Relaxed structures: Sc6Zn5Sn

The outermost plane of Sc on both faces of a (010) film of Sc6Zn5Sn was replaced by Mg, Zr or Lu. The film has 12 atoms in its cell. They relaxed, at the in-plane lattice that an earlier step gave it.

A (010) film of Sc6Zn5Sn, about 7 Å thick ({110} on the underlying cubic axes), relaxed in PBEsol:
12
Lattice="6.6719 0 0 0 4.7196 0 0 0 17.8863" pbc="T T F"
Sc 1.617 0 6.532
Sc 5.055 0 6.532
Zn 0 2.36 6.632
Zn 3.336 2.36 6.626
Zn 0 0 8.943
Sn 3.336 0 8.943
Sc 1.59 2.36 8.943
Sc 5.082 2.36 8.943
Zn 0 2.36 11.254
Zn 3.336 2.36 11.26
Sc 1.617 0 11.354
Sc 5.055 0 11.354

A (010) film of Sc6Zn5Sn, about 7 Å thick ({110} on the underlying cubic axes), relaxed in r2SCAN:
12
Lattice="6.6719 0 0 0 4.7196 0 0 0 17.8863" pbc="T T F"
Sc 1.621 0 6.471
Sc 5.051 0 6.471
Zn 0 2.36 6.606
Zn 3.336 2.36 6.583
Zn 0 0 8.943
Sn 3.336 0 8.943
Sc 1.59 2.36 8.943
Sc 5.082 2.36 8.943
Zn 0 2.36 11.28
Zn 3.336 2.36 11.303
Sc 1.621 0 11.415
Sc 5.051 0 11.415

A (010) film of Sc6Zn5Sn, about 7 Å thick ({110} on the underlying cubic axes), with Mg for the outermost Sc, relaxed in PBEsol:
12
Lattice="6.6719 0 0 0 4.7196 0 0 0 17.8222" pbc="T T F"
Mg 1.608 0 6.384
Mg 5.064 0 6.384
Zn 0 2.36 6.648
Zn 3.336 2.36 6.602
Zn 0 0 8.911
Sn 3.336 0 8.911
Sc 1.614 2.36 8.911
Sc 5.058 2.36 8.911
Zn 0 2.36 11.174
Zn 3.336 2.36 11.221
Mg 1.608 0 11.438
Mg 5.064 0 11.438

A (010) film of Sc6Zn5Sn, about 7 Å thick ({110} on the underlying cubic axes), with Mg for the outermost Sc, relaxed in r2SCAN:
12
Lattice="6.6719 0 0 0 4.7196 0 0 0 17.8222" pbc="T T F"
Mg 1.614 0 6.362
Mg 5.058 0 6.362
Zn 0 2.36 6.614
Zn 3.336 2.36 6.551
Zn 0 0 8.911
Sn 3.336 0 8.911
Sc 1.61 2.36 8.911
Sc 5.062 2.36 8.911
Zn 0 2.36 11.209
Zn 3.336 2.36 11.271
Mg 1.614 0 11.46
Mg 5.058 0 11.46

A (010) film of Sc6Zn5Sn, about 7 Å thick ({110} on the underlying cubic axes), with Zr for the outermost Sc, relaxed in PBEsol:
12
Lattice="6.6719 0 0 0 4.7196 0 0 0 17.8222" pbc="T T F"
Zr 1.577 0 6.517
Zr 5.095 0 6.517
Zn 0 2.36 6.489
Zn 3.336 2.36 6.554
Zn 0 0 8.911
Sn 3.336 0 8.911
Sc 1.589 2.36 8.911
Sc 5.083 2.36 8.911
Zr 1.577 0 11.305
Zr 5.095 0 11.305
Zn 0 2.36 11.333
Zn 3.336 2.36 11.268

A (010) film of Sc6Zn5Sn, about 7 Å thick ({110} on the underlying cubic axes), with Zr for the outermost Sc, relaxed in r2SCAN:
12
Lattice="6.6719 0 0 0 4.7196 0 0 0 17.8222" pbc="T T F"
Zr 1.599 0 6.455
Zr 5.073 0 6.455
Zn 0 2.36 6.508
Zn 3.336 2.36 6.512
Zn 0 0 8.911
Sn 3.336 0 8.911
Sc 1.597 2.36 8.911
Sc 5.075 2.36 8.911
Zn 0 2.36 11.314
Zn 3.336 2.36 11.31
Zr 1.599 0 11.367
Zr 5.073 0 11.367

A (010) film of Sc6Zn5Sn, about 7 Å thick ({110} on the underlying cubic axes), with Lu for the outermost Sc, relaxed in PBEsol:
12
Lattice="6.6719 0 0 0 4.7196 0 0 0 17.8222" pbc="T T F"
Lu 1.637 0 6.341
Lu 5.035 0 6.341
Zn 0 2.36 6.612
Zn 3.336 2.36 6.563
Zn 0 0 8.911
Sn 3.336 0 8.911
Sc 1.602 2.36 8.911
Sc 5.07 2.36 8.911
Zn 0 2.36 11.21
Zn 3.336 2.36 11.26
Lu 1.637 0 11.481
Lu 5.035 0 11.481

A (010) film of Sc6Zn5Sn, about 7 Å thick ({110} on the underlying cubic axes), with Lu for the outermost Sc, relaxed in r2SCAN:
12
Lattice="6.6719 0 0 0 4.7196 0 0 0 17.8222" pbc="T T F"
Lu 1.638 0 6.293
Lu 5.034 0 6.293
Zn 3.336 2.36 6.521
Zn 0 2.36 6.588
Zn 0 0 8.911
Sn 3.336 0 8.911
Sc 1.601 2.36 8.911
Sc 5.071 2.36 8.911
Zn 0 2.36 11.235
Zn 3.336 2.36 11.301
Lu 1.638 0 11.529
Lu 5.034 0 11.529
